Relaxed structures: Ni6GeSi

Biaxial strain was applied to Ni6GeSi in the (001) plane. Positive strain is tensile. The atoms and the rest of the lattice relaxed, so that the only stress is the imposed one.

Ni6GeSi (P4/mmm), -1.2% biaxial strain in the (001) plane, relaxed in PBEsol (VASP):
{"group": "P4/mmm", "cell": {"a": 3.452, "c": 7.077}, "sites": [["Ge", "1a", 0, 0, 0], ["Ni", "1c", 0.5, 0.5, 0], ["Ni", "1d", 0.5, 0.5, 0.5], ["Ni", "4i", 0, 0.5, 0.2562], ["Si", "1b", 0, 0, 0.5]]}

Ni6GeSi (P4/mmm), -2.4% biaxial strain in the (001) plane, relaxed in PBEsol (VASP):
{"group": "P4/mmm", "cell": {"a": 3.41, "c": 7.163}, "sites": [["Ge", "1a", 0, 0, 0], ["Ni", "1c", 0.5, 0.5, 0], ["Ni", "1d", 0.5, 0.5, 0.5], ["Ni", "4i", 0, 0.5, 0.2561], ["Si", "1b", 0, 0, 0.5]]}

Ni6GeSi (P4/mmm), -3.6% biaxial strain in the (001) plane, relaxed in PBEsol (VASP):
{"group": "P4/mmm", "cell": {"a": 3.368, "c": 7.246}, "sites": [["Ge", "1a", 0, 0, 0], ["Ni", "1c", 0.5, 0.5, 0], ["Ni", "1d", 0.5, 0.5, 0.5], ["Ni", "4i", 0, 0.5, 0.2561], ["Si", "1b", 0, 0, 0.5]]}

Ni6GeSi (P4/mmm), -3.6% biaxial strain in the (001) plane, other dimensions held, relaxed in PBEsol (VASP):
{"group": "P4/mmm", "cell": {"a": 3.368, "c": 6.989}, "sites": [["Ge", "1a", 0, 0, 0], ["Ni", "1c", 0.5, 0.5, 0], ["Ni", "1d", 0.5, 0.5, 0.5], ["Ni", "4i", 0, 0.5, 0.2557], ["Si", "1b", 0, 0, 0.5]]}
